Relaxed structures: Si5Ge3Sn2

A uniaxial stress strained Si5Ge3Sn2 along [001]. Positive strain is tensile. Indices refer to the conventional cell of the ordered crystal (Cm). The atoms and the rest of the lattice relaxed, so that the only stress is the imposed one.

Si5Ge3Sn2 (Cm), -1.5% uniaxial strain along [001], relaxed in r2SCAN (VASP):
{"group": "Cm", "cell": {"a": 13.398, "b": 4.049, "c": 9.753, "beta": 118.96}, "sites": [["Ge", "2a", 0.2071, 0, 0.0492], ["Ge", "2a", 0.3193, 0.5, 0.4803], ["Ge", "2a", 0.4879, 0.5, 0.2417], ["Si", "2a", 0.0049, 0, 0.4978], ["Si", "2a", 0.1008, 0.5, 0.6268], ["Si", "2a", 0.2989, 0.5, 0.7103], ["Si", "2a", 0.3867, 0, 0.8495], ["Si", "2a", 0.3983, 0, 0.0967], ["Sn", "2a", 0.0917, 0.5, 0.8848], ["Sn", "2a", 0.2044, 0, 0.3128]]}

Si5Ge3Sn2 (Cm), -1.5% uniaxial strain along [001], relaxed in PBEsol (GPAW):
{"group": "Cm", "cell": {"a": 13.384, "b": 4.05, "c": 9.743, "beta": 118.97}, "sites": [["Ge", "2a", 0.2065, 0, 0.0489], ["Ge", "2a", 0.3192, 0.5, 0.4803], ["Ge", "2a", 0.4881, 0.5, 0.2416], ["Si", "2a", 0.0053, 0, 0.4983], ["Si", "2a", 0.1008, 0.5, 0.6266], ["Si", "2a", 0.299, 0.5, 0.7111], ["Si", "2a", 0.3867, 0, 0.8491], ["Si", "2a", 0.3986, 0, 0.0966], ["Sn", "2a", 0.0914, 0.5, 0.8842], ["Sn", "2a", 0.2044, 0, 0.3132]]}

Si5Ge3Sn2 (Cm), -0.75% uniaxial strain along [001], relaxed in r2SCAN (VASP):
{"group": "Cm", "cell": {"a": 13.407, "b": 4.044, "c": 9.827, "beta": 119.17}, "sites": [["Ge", "2a", 0.2072, 0, 0.0497], ["Ge", "2a", 0.3192, 0.5, 0.4807], ["Ge", "2a", 0.4879, 0.5, 0.2422], ["Si", "2a", 0.0046, 0, 0.4973], ["Si", "2a", 0.1007, 0.5, 0.6271], ["Si", "2a", 0.299, 0.5, 0.71], ["Si", "2a", 0.3869, 0, 0.8499], ["Si", "2a", 0.3983, 0, 0.0964], ["Sn", "2a", 0.0918, 0.5, 0.8844], ["Sn", "2a", 0.2044, 0, 0.3122]]}

Si5Ge3Sn2 (Cm), -0.75% uniaxial strain along [001], relaxed in PBEsol (GPAW):
{"group": "Cm", "cell": {"a": 13.392, "b": 4.044, "c": 9.817, "beta": 119.19}, "sites": [["Ge", "2a", 0.2065, 0, 0.0494], ["Ge", "2a", 0.3191, 0.5, 0.4806], ["Ge", "2a", 0.4881, 0.5, 0.2422], ["Si", "2a", 0.0051, 0, 0.4978], ["Si", "2a", 0.1008, 0.5, 0.627], ["Si", "2a", 0.2991, 0.5, 0.7108], ["Si", "2a", 0.3869, 0, 0.8496], ["Si", "2a", 0.3986, 0, 0.0963], ["Sn", "2a", 0.0915, 0.5, 0.8837], ["Sn", "2a", 0.2044, 0, 0.3125]]}

Si5Ge3Sn2 (Cm), +0.75% uniaxial strain along [001], relaxed in r2SCAN (VASP):
{"group": "Cm", "cell": {"a": 13.429, "b": 4.034, "c": 9.976, "beta": 119.6}, "sites": [["Ge", "2a", 0.2072, 0, 0.0505], ["Ge", "2a", 0.3189, 0.5, 0.4812], ["Ge", "2a", 0.488, 0.5, 0.2431], ["Si", "2a", 0.0042, 0, 0.4966], ["Si", "2a", 0.1006, 0.5, 0.6278], ["Si", "2a", 0.2992, 0.5, 0.7095], ["Si", "2a", 0.3872, 0, 0.8508], ["Si", "2a", 0.3983, 0, 0.0958], ["Sn", "2a", 0.092, 0.5, 0.8835], ["Sn", "2a", 0.2044, 0, 0.3111]]}

Si5Ge3Sn2 (Cm), +0.75% uniaxial strain along [001], relaxed in PBEsol (GPAW):
{"group": "Cm", "cell": {"a": 13.411, "b": 4.034, "c": 9.966, "beta": 119.63}, "sites": [["Ge", "2a", 0.2065, 0, 0.0502], ["Ge", "2a", 0.3188, 0.5, 0.4813], ["Ge", "2a", 0.4882, 0.5, 0.2431], ["Si", "2a", 0.0046, 0, 0.4969], ["Si", "2a", 0.1006, 0.5, 0.6278], ["Si", "2a", 0.2994, 0.5, 0.7102], ["Si", "2a", 0.3872, 0, 0.8507], ["Si", "2a", 0.3986, 0, 0.0956], ["Sn", "2a", 0.0916, 0.5, 0.8828], ["Sn", "2a", 0.2045, 0, 0.3114]]}

Si5Ge3Sn2 (Cm), +1.5% uniaxial strain along [001], relaxed in r2SCAN (VASP):
{"group": "Cm", "cell": {"a": 13.441, "b": 4.03, "c": 10.05, "beta": 119.81}, "sites": [["Ge", "2a", 0.2071, 0, 0.0509], ["Ge", "2a", 0.3188, 0.5, 0.4816], ["Ge", "2a", 0.488, 0.5, 0.2434], ["Si", "2a", 0.004, 0, 0.4962], ["Si", "2a", 0.1005, 0.5, 0.6281], ["Si", "2a", 0.2993, 0.5, 0.7093], ["Si", "2a", 0.3873, 0, 0.8512], ["Si", "2a", 0.3983, 0, 0.0955], ["Sn", "2a", 0.0921, 0.5, 0.8831], ["Sn", "2a", 0.2045, 0, 0.3107]]}

Si5Ge3Sn2 (Cm), +1.5% uniaxial strain along [001], relaxed in PBEsol (GPAW):
{"group": "Cm", "cell": {"a": 13.421, "b": 4.029, "c": 10.04, "beta": 119.84}, "sites": [["Ge", "2a", 0.2065, 0, 0.0505], ["Ge", "2a", 0.3186, 0.5, 0.4816], ["Ge", "2a", 0.4882, 0.5, 0.2436], ["Si", "2a", 0.0043, 0, 0.4966], ["Si", "2a", 0.1005, 0.5, 0.6281], ["Si", "2a", 0.2995, 0.5, 0.7099], ["Si", "2a", 0.3874, 0, 0.8511], ["Si", "2a", 0.3986, 0, 0.0953], ["Sn", "2a", 0.0917, 0.5, 0.8824], ["Sn", "2a", 0.2045, 0, 0.3109]]}

Si5Ge3Sn2 (Cm), +1.5% uniaxial strain along [001], other dimensions held, relaxed in r2SCAN (VASP):
{"group": "Cm", "cell": {"a": 13.466, "b": 4.038, "c": 10.05, "beta": 119.75}, "sites": [["Ge", "2a", 0.2072, 0, 0.0508], ["Ge", "2a", 0.3188, 0.5, 0.4814], ["Ge", "2a", 0.488, 0.5, 0.2434], ["Si", "2a", 0.0041, 0, 0.4964], ["Si", "2a", 0.1005, 0.5, 0.6281], ["Si", "2a", 0.2993, 0.5, 0.7092], ["Si", "2a", 0.3873, 0, 0.851], ["Si", "2a", 0.3983, 0, 0.0955], ["Sn", "2a", 0.0921, 0.5, 0.8833], ["Sn", "2a", 0.2045, 0, 0.3108]]}

Si5Ge3Sn2 (Cm), +1.5% uniaxial strain along [001], other dimensions held, relaxed in PBEsol (GPAW):
{"group": "Cm", "cell": {"a": 13.45, "b": 4.039, "c": 10.04, "beta": 119.77}, "sites": [["Ge", "2a", 0.2065, 0, 0.0504], ["Ge", "2a", 0.3186, 0.5, 0.4813], ["Ge", "2a", 0.4882, 0.5, 0.2435], ["Si", "2a", 0.0044, 0, 0.4967], ["Si", "2a", 0.1006, 0.5, 0.6282], ["Si", "2a", 0.2994, 0.5, 0.7099], ["Si", "2a", 0.3874, 0, 0.8509], ["Si", "2a", 0.3985, 0, 0.0954], ["Sn", "2a", 0.0918, 0.5, 0.8827], ["Sn", "2a", 0.2045, 0, 0.311]]}
